Relaxed structures: LiO

Biaxial strain was applied to LiO in the (11-20) plane. Positive strain is tensile. The atoms and the rest of the lattice relaxed, so that the only stress is the imposed one.

LiO (P63/mmc), relaxed in BEEF-vdW (VASP):
{"group": "P6_3/mmc", "cell": {"a": 3.153, "c": 7.701}, "sites": [["Li", "2a", 0, 0, 0], ["Li", "2c", "1/3", "2/3", 0.25], ["O", "4f", "1/3", "2/3", 0.6487]]}

LiO (P63/mmc), -1% biaxial strain in the (11-20) plane, relaxed in r2SCAN (our DFT code):
{"group": "Cmcm", "cell": {"a": 3.125, "b": 5.336, "c": 7.519}, "sites": [["Li", "4a", 0, 0, 0], ["Li", "4c", 0, 0.3333, 0.75], ["O", "8f", 0, 0.3321, 0.1485]]}

LiO (P63/mmc), -1% biaxial strain in the (11-20) plane, relaxed in PBEsol (our DFT code):
{"group": "Cmcm", "cell": {"a": 3.136, "b": 5.355, "c": 7.489}, "sites": [["Li", "4a", 0, 0, 0], ["Li", "4c", 0, 0.3334, 0.75], ["O", "8f", 0, 0.332, 0.1484]]}

LiO (P63/mmc), -1% biaxial strain in the (11-20) plane, relaxed in BEEF-vdW (VASP):
{"group": "Cmcm", "cell": {"a": 3.166, "b": 5.406, "c": 7.624}, "sites": [["Li", "4a", 0, 0, 0], ["Li", "4c", 0, 0.3335, 0.75], ["O", "8f", 0, 0.3319, 0.1479]]}

LiO (P63/mmc), +1% biaxial strain in the (11-20) plane, relaxed in r2SCAN (our DFT code):
{"group": "Cmcm", "cell": {"a": 3.099, "b": 5.444, "c": 7.671}, "sites": [["Li", "4a", 0, 0, 0], ["Li", "4c", 0, 0.3327, 0.25], ["O", "8f", 0, 0.3352, 0.6503]]}

LiO (P63/mmc), +1% biaxial strain in the (11-20) plane, relaxed in PBEsol (our DFT code):
{"group": "Cmcm", "cell": {"a": 3.11, "b": 5.463, "c": 7.64}, "sites": [["Li", "4a", 0, 0, 0], ["Li", "4c", 0, 0.3326, 0.25], ["O", "8f", 0, 0.3353, 0.6502]]}

LiO (P63/mmc), +1% biaxial strain in the (11-20) plane, relaxed in BEEF-vdW (VASP):
{"group": "Cmcm", "cell": {"a": 3.14, "b": 5.515, "c": 7.778}, "sites": [["Li", "4a", 0, 0, 0], ["Li", "4c", 0, 0.3322, 0.25], ["O", "8f", 0, 0.3357, 0.6496]]}

LiO (P63/mmc), +2% biaxial strain in the (11-20) plane, relaxed in r2SCAN (our DFT code):
{"group": "Cmcm", "cell": {"a": 3.087, "b": 5.498, "c": 7.747}, "sites": [["Li", "4a", 0, 0, 0], ["Li", "4c", 0, 0.3312, 0.25], ["O", "8f", 0, 0.3379, 0.6511]]}

LiO (P63/mmc), +2% biaxial strain in the (11-20) plane, relaxed in PBEsol (our DFT code):
{"group": "Cmcm", "cell": {"a": 3.097, "b": 5.518, "c": 7.716}, "sites": [["Li", "4a", 0, 0, 0], ["Li", "4c", 0, 0.3309, 0.25], ["O", "8f", 0, 0.3383, 0.6511]]}

LiO (P63/mmc), +2% biaxial strain in the (11-20) plane, relaxed in BEEF-vdW (VASP):
{"group": "Cmcm", "cell": {"a": 3.127, "b": 5.57, "c": 7.855}, "sites": [["Li", "4a", 0, 0, 0], ["Li", "4c", 0, 0.3323, 0.25], ["O", "8f", 0, 0.3373, 0.6504]]}

LiO (P63/mmc), +2% biaxial strain in the (11-20) plane, other dimensions held, relaxed in r2SCAN (our DFT code):
{"group": "Cmcm", "cell": {"a": 3.112, "b": 5.498, "c": 7.747}, "sites": [["Li", "4a", 0, 0, 0], ["Li", "4c", 0, 0.3317, 0.25], ["O", "8f", 0, 0.3367, 0.6511]]}

LiO (P63/mmc), +2% biaxial strain in the (11-20) plane, other dimensions held, relaxed in PBEsol (our DFT code):
{"group": "Cmcm", "cell": {"a": 3.123, "b": 5.518, "c": 7.716}, "sites": [["Li", "4a", 0, 0, 0], ["Li", "4c", 0, 0.3315, 0.25], ["O", "8f", 0, 0.337, 0.6511]]}

LiO (P63/mmc), +2% biaxial strain in the (11-20) plane, other dimensions held, relaxed in BEEF-vdW (VASP):
{"group": "Cmcm", "cell": {"a": 3.153, "b": 5.57, "c": 7.855}, "sites": [["Li", "4a", 0, 0, 0], ["Li", "4c", 0, 0.3326, 0.25], ["O", "8f", 0, 0.3362, 0.6504]]}
